Relaxed structures: TiNbO4

In TiNbO4, every Ti atom was replaced by V, Y or Ru. Each began in the structure of TiNbO4, and the atoms and the lattice relaxed within its symmetry.

YNbO4 (Cmmm), held on the lattice of TiNbO4, relaxed in PBE (VASP):
{"group": "Cmmm", "cell": {"a": 6.683, "b": 6.822, "c": 2.987}, "sites": [["Nb", "2b", 0, 0.5, 0], ["O", "4g", 0.2199, 0, 0], ["O", "4j", 0, 0.3133, 0.5], ["Y", "2d", 0, 0, 0.5]]}
